Relaxed structures: InGaAl3P5

Films of InGaAl3P5 were cut with (010) or (100) faces. Each has the bulk's composition, and bare surfaces. Indices refer to the conventional cell of the ordered crystal (Imm2). On the tetragonal axes of the simpler crystal in which Al and Ga aren't told apart, (010) is of the type {100} and (100) is of the type {100}. The in-plane lattice was held at the bulk's, and all atoms relaxed.

InGaAl3P5 (Imm2), relaxed in HSE06:
{"group": "Imm2", "cell": {"a": 3.928, "b": 3.928, "c": 27.8}, "sites": [["Al", "2b", 0, 0.5, 0.2045], ["Al", "2b", 0, 0.5, 0.8015], ["Al", "2b", 0, 0.5, 0.9955], ["Ga", "2b", 0, 0.5, 0.3985], ["In", "2b", 0, 0.5, 0.6], ["P", "2a", 0, 0, 0.0432], ["P", "2a", 0, 0, 0.253], ["P", "2a", 0, 0, 0.4472], ["P", "2a", 0, 0, 0.6567], ["P", "2a", 0, 0, 0.8498]]}

InGaAl3P5 (Imm2), relaxed in PBEsol:
{"group": "Imm2", "cell": {"a": 3.92, "b": 3.921, "c": 27.712}, "sites": [["Al", "2b", 0, 0.5, 0.2045], ["Al", "2b", 0, 0.5, 0.8017], ["Al", "2b", 0, 0.5, 0.9954], ["Ga", "2b", 0, 0.5, 0.3985], ["In", "2b", 0, 0.5, 0.5999], ["P", "2a", 0, 0, 0.0432], ["P", "2a", 0, 0, 0.2531], ["P", "2a", 0, 0, 0.447], ["P", "2a", 0, 0, 0.6566], ["P", "2a", 0, 0, 0.8501]]}

InGaAl3P5 (Imm2), relaxed in r2SCAN+D4:
{"group": "Imm2", "cell": {"a": 3.915, "b": 3.915, "c": 27.719}, "sites": [["Al", "2a", 0, 0, 0.2046], ["Al", "2a", 0, 0, 0.8017], ["Al", "2a", 0, 0, 0.9953], ["Ga", "2a", 0, 0, 0.3985], ["In", "2a", 0, 0, 0.5999], ["P", "2b", 0, 0.5, 0.043], ["P", "2b", 0, 0.5, 0.2532], ["P", "2b", 0, 0.5, 0.4469], ["P", "2b", 0, 0.5, 0.6569], ["P", "2b", 0, 0.5, 0.85]]}

The (010) surface of InGaAl3P5 (Imm2), 7.8 Å film, relaxed in HSE06:
40
Lattice="27.8001 0 0 0 3.9277 0 0 0 18.8808" pbc="T T F"
P 20.702 0 6.162
P 26.756 0 6.176
P 9.469 0 6.346
P 15.223 0 6.333
P 4.298 0 6.487
Al 19.64 1.964 6.821
In 25.383 1.964 6.774
Al 14.172 1.964 7.023
Ga 3.171 1.964 7.078
Al 8.434 1.964 7.075
Al 22.019 0 8.117
Al 0.01 0 8.282
Ga 16.55 0 8.298
P 23.363 1.964 8.251
In 10.908 0 8.449
P 17.915 1.964 8.386
Al 5.443 0 8.549
P 1.353 1.964 8.53
P 12.496 1.964 8.638
P 6.795 1.964 8.735
P 20.695 0 10.145
P 26.396 0 10.243
Al 19.343 1.964 10.332
P 15.253 0 10.351
In 24.809 1.964 10.431
P 4.015 0 10.495
P 9.463 0 10.63
Ga 2.65 1.964 10.583
Al 13.91 1.964 10.599
Al 8.118 1.964 10.764
Ga 17.071 0 11.802
Al 22.334 0 11.806
Al 0.271 0 11.858
Al 5.74 0 12.06
In 11.483 0 12.107
P 18.198 1.964 12.394
P 1.323 1.964 12.548
P 23.369 1.964 12.535
P 6.802 1.964 12.719
P 12.856 1.964 12.705

The (010) surface of InGaAl3P5 (Imm2), 7.8 Å film, relaxed in PBEsol:
40
Lattice="27.7116 0 0 0 3.9202 0 0 0 18.8808" pbc="T T F"
P 20.642 0 6.118
P 26.703 0 6.167
P 15.171 0 6.317
P 9.439 0 6.356
P 4.294 0 6.506
Al 19.585 1.96 6.815
In 25.333 1.96 6.797
Al 14.123 1.96 7.04
Ga 3.175 1.96 7.122
Al 8.408 1.96 7.116
Al 21.943 0 8.081
P 23.286 1.96 8.23
Al 0.011 0 8.291
Ga 16.486 0 8.278
P 17.84 1.96 8.361
In 10.852 0 8.47
Al 5.415 0 8.583
P 1.351 1.96 8.555
P 12.438 1.96 8.649
P 6.765 1.96 8.777
P 20.621 0 10.103
P 26.294 0 10.232
P 15.206 0 10.325
Al 19.27 1.96 10.298
In 24.708 1.96 10.411
P 3.985 0 10.52
Ga 2.63 1.96 10.603
Al 13.867 1.96 10.59
P 9.43 0 10.651
Al 8.087 1.96 10.799
Al 0.267 0 11.841
Ga 17.031 0 11.758
Al 22.263 0 11.765
Al 5.73 0 12.066
In 11.478 0 12.084
P 18.15 1.96 12.374
P 23.295 1.96 12.525
P 1.315 1.96 12.564
P 12.847 1.96 12.714
P 6.786 1.96 12.763

The (010) surface of InGaAl3P5 (Imm2), 7.8 Å film, relaxed in r2SCAN:
40
Lattice="27.8101 0 0 0 3.9273 0 0 0 18.8808" pbc="T T F"
P 20.699 0 6.15
P 26.785 0 6.176
P 15.227 0 6.336
P 9.468 0 6.356
P 4.299 0 6.504
Al 19.633 1.964 6.794
In 25.403 1.964 6.765
Al 14.171 1.964 7.014
Ga 3.177 1.964 7.087
Al 8.432 1.964 7.078
Al 22.023 0 8.1
P 23.369 1.964 8.23
Al 0.02 0 8.287
Ga 16.556 0 8.294
P 17.917 1.964 8.369
In 10.907 0 8.462
P 1.362 1.964 8.533
Al 5.446 0 8.566
P 12.503 1.964 8.637
P 6.799 1.964 8.745
P 20.704 0 10.135
P 26.408 0 10.244
P 15.267 0 10.348
Al 19.351 1.964 10.315
In 24.813 1.964 10.418
P 4.012 0 10.512
Ga 2.651 1.964 10.587
Al 13.925 1.964 10.594
P 9.463 0 10.651
Al 8.118 1.964 10.781
Ga 17.082 0 11.793
Al 22.337 0 11.803
Al 0.266 0 11.867
Al 5.728 0 12.086
In 11.498 0 12.116
P 18.204 1.964 12.377
P 1.322 1.964 12.544
P 23.373 1.964 12.525
P 6.794 1.964 12.731
P 12.88 1.964 12.705

The (010) surface of InGaAl3P5 (Imm2), 7.8 Å film, relaxed in r2SCAN+D4:
40
Lattice="27.7188 0 0 0 3.9146 0 0 0 18.8808" pbc="T T F"
P 20.631 0 6.169
P 26.687 0 6.174
P 9.449 0 6.34
P 15.195 0 6.346
P 4.281 0 6.482
Al 19.565 1.957 6.818
In 25.307 1.957 6.775
Al 14.136 1.957 7.023
Ga 3.16 1.957 7.073
Al 8.411 1.957 7.063
Al 21.945 0 8.121
Al 0.013 0 8.28
Ga 16.503 0 8.314
P 23.288 1.957 8.252
P 17.86 1.957 8.397
Al 5.426 0 8.541
In 10.874 0 8.452
P 1.354 1.957 8.523
P 12.467 1.957 8.64
P 6.777 1.957 8.725
P 20.636 0 10.156
P 26.326 0 10.241
Al 19.286 1.957 10.34
P 15.213 0 10.358
In 24.733 1.957 10.429
P 4 0 10.484
P 9.428 0 10.628
Ga 2.643 1.957 10.567
Al 13.873 1.957 10.601
Al 8.086 1.957 10.759
Ga 17.02 0 11.808
Al 22.27 0 11.818
Al 0.276 0 11.858
Al 5.706 0 12.063
In 11.448 0 12.106
P 18.14 1.957 12.399
P 1.336 1.957 12.535
P 23.308 1.957 12.541
P 6.771 1.957 12.712
P 12.828 1.957 12.707

The (100) surface of InGaAl3P5 (Imm2), 7.8 Å film, relaxed in HSE06:
40
Lattice="3.9279 0 0 0 27.8001 0 0 0 18.8803" pbc="T T F"
P 0 1.464 6.112
P 0 7.051 6.233
P 0 12.856 6.339
P 0 23.211 6.268
P 0 17.972 6.569
Ga 1.964 2.563 6.751
In 1.964 24.597 6.833
Al 1.964 8.088 6.936
Al 1.964 13.874 7.089
Al 1.964 19.077 7.169
Al 0 0.189 8.098
Al 0 5.694 8.159
P 1.964 4.337 8.263
P 1.964 26.649 8.265
In 0 11.355 8.398
Al 0 22.208 8.399
P 1.964 9.764 8.551
Ga 0 16.825 8.643
P 1.964 20.863 8.661
P 1.964 15.462 8.797
P 0 1.562 10.083
Ga 1.964 2.925 10.237
P 0 6.963 10.219
P 0 23.664 10.329
Al 1.964 8.308 10.481
In 1.964 25.255 10.482
P 0 12.749 10.616
P 0 18.237 10.618
Al 1.964 19.594 10.721
Al 1.964 14.089 10.782
Al 0 5.177 11.711
Al 0 27.774 11.791
Al 0 21.988 11.944
In 0 10.697 12.047
Ga 0 16.463 12.129
P 1.964 4.072 12.311
P 1.964 26.756 12.541
P 1.964 9.311 12.612
P 1.964 20.951 12.648
P 1.964 15.364 12.769

The (100) surface of InGaAl3P5 (Imm2), 7.8 Å film, relaxed in PBEsol:
40
Lattice="3.9205 0 0 0 27.7116 0 0 0 18.8803" pbc="T T F"
P 0 1.455 6.079
P 0 7.038 6.197
P 0 12.825 6.341
P 0 23.108 6.271
P 0 17.887 6.595
Ga 1.96 2.541 6.748
Al 1.96 8.066 6.943
In 1.96 24.491 6.867
Al 1.96 13.839 7.122
Al 1.96 18.997 7.219
Al 0 0.194 8.075
Al 0 5.684 8.125
P 1.96 4.328 8.235
P 1.96 26.568 8.255
In 0 11.343 8.406
Al 0 22.141 8.42
P 1.96 9.753 8.549
Ga 0 16.779 8.682
P 1.96 20.799 8.696
P 1.96 15.427 8.833
P 0 1.571 10.047
Ga 1.96 2.923 10.198
P 0 6.943 10.184
P 0 23.609 10.331
Al 1.96 8.285 10.461
In 1.96 25.198 10.475
P 0 12.712 10.625
P 0 18.183 10.646
Al 1.96 14.049 10.806
Al 1.96 19.54 10.755
Al 0 5.141 11.662
Al 0 27.695 11.758
Al 0 21.921 11.938
In 0 10.636 12.013
Ga 0 16.397 12.132
P 1.96 4.031 12.285
P 1.96 26.68 12.54
P 1.96 9.252 12.609
P 1.96 20.893 12.683
P 1.96 15.311 12.801

The (100) surface of InGaAl3P5 (Imm2), 7.8 Å film, relaxed in r2SCAN:
40
Lattice="3.9275 0 0 0 27.8101 0 0 0 18.8803" pbc="T T F"
P 0 1.472 6.102
P 0 7.062 6.226
P 0 12.874 6.348
P 0 23.201 6.275
P 0 17.967 6.591
Ga 1.964 2.565 6.737
In 1.964 24.596 6.83
Al 1.964 8.103 6.916
Al 1.964 13.894 7.09
Al 1.964 19.076 7.175
Al 0 0.191 8.086
Al 0 5.693 8.145
P 1.964 4.336 8.242
P 1.964 26.661 8.249
In 0 11.367 8.404
Al 0 22.207 8.411
P 1.964 9.768 8.543
Ga 0 16.83 8.665
P 1.964 20.861 8.669
P 1.964 15.471 8.809
P 0 1.566 10.072
Ga 1.964 2.925 10.215
P 0 6.956 10.212
P 0 23.673 10.337
Al 1.964 8.302 10.469
In 1.964 25.272 10.476
P 0 12.756 10.631
P 0 18.241 10.638
Al 1.964 19.598 10.736
Al 1.964 14.096 10.794
Al 0 5.171 11.706
Al 0 27.799 11.79
Al 0 22.008 11.964
In 0 10.691 12.05
Ga 0 16.47 12.144
P 1.964 4.062 12.289
P 1.964 26.78 12.533
P 1.964 9.296 12.605
P 1.964 20.967 12.655
P 1.964 15.377 12.778

The (100) surface of InGaAl3P5 (Imm2), 7.8 Å film, relaxed in r2SCAN+D4:
40
Lattice="3.9149 0 0 0 27.7188 0 0 0 18.8803" pbc="T T F"
P 0 1.473 6.12
P 0 7.025 6.241
P 0 12.817 6.336
P 0 23.135 6.265
P 0 17.905 6.566
Ga 1.957 2.563 6.761
In 1.957 24.528 6.833
Al 1.957 8.068 6.933
Al 1.957 13.84 7.078
Al 1.957 19.015 7.155
Al 0 0.197 8.103
Al 0 5.675 8.169
P 1.957 4.322 8.274
P 1.957 26.579 8.264
In 0 11.328 8.402
Al 0 22.139 8.396
P 1.957 9.732 8.555
Ga 0 16.775 8.641
P 1.957 20.794 8.651
P 1.957 15.419 8.791
P 0 1.56 10.09
Ga 1.957 2.915 10.24
P 0 6.935 10.229
P 0 23.591 10.325
Al 1.957 8.28 10.484
In 1.957 25.187 10.478
P 0 12.72 10.617
P 0 18.181 10.607
Al 1.957 19.534 10.711
Al 1.957 14.057 10.778
Al 0 5.156 11.726
Al 0 27.699 11.802
Al 0 21.927 11.948
In 0 10.669 12.048
Ga 0 16.423 12.119
P 1.957 4.046 12.314
P 1.957 26.676 12.544
P 1.957 9.275 12.615
P 1.957 20.884 12.639
P 1.957 15.332 12.761
